Relaxed structures: CoIn3

In CoIn3, a fraction x of the Co atoms was replaced by Ni. Every composition used one cell of 16 atoms with 4 of these sites, and the atoms and the lattice relaxed.

Co3NiIn12 (Amm2), relaxed in PBEsol (VASP):
{"group": "Amm2", "cell": {"a": 7.054, "b": 9.577, "c": 9.553}, "sites": [["Co", "2a", 0, 0, 0.8524], ["Co", "4e", 0.5, 0.15, 0.5015], ["In", "4c", 0.2516, 0, 0.3504], ["In", "4c", 0.2608, 0, 0.6594], ["In", "4d", 0, 0.2471, 0.7458], ["In", "4e", 0.5, 0.2412, 0.2471], ["In", "8f", 0.2447, 0.1554, 0.9971], ["Ni", "2a", 0, 0, 0.1508]]}

CoNiIn6 (Pmn21), relaxed in PBEsol (VASP):
{"group": "Pmn2_1", "cell": {"a": 7.122, "b": 6.761, "c": 6.754}, "sites": [["Co", "2a", 0, 0.8997, 0.1463], ["In", "2a", 0, 0.2585, 0.021], ["In", "2a", 0, 0.7442, 0.4952], ["In", "4b", 0.2383, 0.9145, 0.8424], ["In", "4b", 0.2489, 0.6019, 0.1525], ["Ni", "2a", 0, 0.6009, 0.8478]]}

CoNi3In12 (Amm2), relaxed in PBEsol (VASP):
{"group": "Amm2", "cell": {"a": 7.139, "b": 9.538, "c": 9.627}, "sites": [["Co", "2b", 0.5, 0, 0.6483], ["In", "4c", 0.236, 0, 0.8364], ["In", "4c", 0.2531, 0, 0.1482], ["In", "4d", 0, 0.2367, 0.2545], ["In", "4e", 0.5, 0.2463, 0.7567], ["In", "8f", 0.2579, 0.1562, 0.5035], ["Ni", "2b", 0.5, 0, 0.3496], ["Ni", "4d", 0, 0.1484, 0.9982]]}

NiIn3 (P42/mnm), relaxed in PBEsol (VASP):
{"group": "P4_2/mnm", "cell": {"a": 6.799, "c": 7.156}, "sites": [["In", "4c", 0, 0.5, 0], ["In", "8j", 0.1565, 0.8435, 0.2428], ["Ni", "4f", 0.1484, 0.1484, 0]]}
